Relaxed structures: CdHg4ZnS6

In CdHg4ZnS6, every S atom was replaced by Se or Te. Each began in the structure of CdHg4ZnS6, and the atoms and the lattice relaxed within its symmetry.

CdHg4ZnSe6 (Cm), held on the lattice of CdHg4ZnS6, relaxed in PBEsol:
{"group": "Cm", "cell": {"a": 7.071, "b": 12.248, "c": 7.076, "beta": 109.41}, "sites": [["Cd", "2a", 0.1047, 0.5, 0.9618], ["Hg", "4b", 0.0944, 0.1568, 0.0432], ["Hg", "4b", 0.261, 0.3333, 0.5049], ["Se", "2a", 0.2267, 0, 0.853], ["Se", "2a", 0.3471, 0.5, 0.336], ["Se", "4b", 0.2276, 0.3202, 0.857], ["Se", "4b", 0.3506, 0.1484, 0.3877], ["Zn", "2a", 0.2043, 0, 0.5136]]}
